Crystal record: Sc2NbAlC (P4/mmm)

Sc2NbAlC was derived from Sc2ZrAlC (P4/mmm) by replacing Zr by Nb.

How was it computed?
Structure relaxed by r2SCAN in our DFT code. Relaxed separately: PBEsol (our DFT code).

Computing times, on virtual CPUs of a shared AMD EPYC server
Method | k-points | One run
r2SCAN (our DFT code) | 8×8×8 | 25 s on 1 CPU
PBEsol (our DFT code) | 8×8×8 | 18 s on 1 CPU
r2SCAN+SOC (our DFT code) | 8×8×8 | 51 s on 1 CPU
MS1 (VASP) | 8×8×8 | not given
HSE06 (our DFT code) | 7×7×7 | 41 s on 2 CPUs
HSE12s (our DFT code) | 7×7×7 | 41 s on 2 CPUs
PBEsol+DMFT (w2dynamics) | 12×12×12 | not given
One run is the wall time to compute the 5-atom cell from scratch, at fixed geometry with those k-points, plus any analysis of its bands, orbitals and charges, which differs between methods. DMFT's k-points and times are for primitive cells, which can have fewer atoms, and one run covers its bands and all the iterations of its loop.

The formation energy's elemental references include diamond-cubic C. The plasma energy is the unscreened one, from the bands' slopes on the Fermi surface, which was sampled on a fine grid of its own, and not on the k-mesh. It is not the plasmon's energy, which is shifted by transitions between bands. Among metals that have been measured, Drude fits to optical data mostly come within 10% of such values for simple and noble metals. They are up to about 40% lower for transition metals and their compounds, and lower still for strongly correlated ones. The mean over directions is a root mean square. The product ρλ of resistivity and mean free path follows from the Fermi surface alone, which was sampled on a fine grid of its own, and not on the k-mesh. It assumes one mean free path λ for all electrons, and gives neither ρ nor λ by itself. The smaller it is, the less resistivity a thin film's or wire's surfaces add. As a guide to real films it is rough: among metals that have been measured, fits to resistivity against thickness match it for some, and are larger for most, at times tenfold. The mean over directions is a harmonic one.

What does the calculation predict?
Property | Method and value
Formation energy (eV/atom) | r2SCAN gives −0.573, PBEsol gives −0.498
Volume per atom (Å³) | r2SCAN gives 17.10, PBEsol gives 16.72
Drude plasma energy (mean over directions), in eV | r2SCAN gives 3.92, PBEsol gives 3.81
Resistivity times mean free path, ρλ (mean over directions), in 10⁻¹⁶ Ω m² | r2SCAN gives 14.5, PBEsol gives 14.5

It has no band gap in r2SCAN, and the states at the Fermi level are mainly Nb d and Sc d. It has none in HSE06 or HSE12s either. Dynamical mean-field theory (PBEsol+DMFT in w2dynamics; U = 3 eV and J = 0.48 eV on Nb d) describes the paramagnet at 600 K. Such results depend on U and J. The paramagnet is a Fermi liquid. It has a mass enhancement of 1.1 and no large unscreened d moment.

What is known of its stability?
At 0 K, PBEsol finds an imaginary vibration in a supercell of 1080 atoms, which may only come from too few k-points, though PBEsol in the program Quantum ESPRESSO finds no imaginary vibration at the zone centre.

Where are the atoms?
data_Sc2NbAlC
_symmetry_space_group_name_H-M 'P4/mmm'
_symmetry_Int_Tables_number 123
_cell_length_a 4.442
_cell_length_b 4.442
_cell_length_c 4.332
_cell_angle_alpha 90
_cell_angle_beta 90
_cell_angle_gamma 90
loop_
_atom_site_label
_atom_site_fract_x
_atom_site_fract_y
_atom_site_fract_z
C1 0 0 0.5
Al1 0.5 0.5 0
Sc1 0 0.5 0.5
Nb1 0 0 0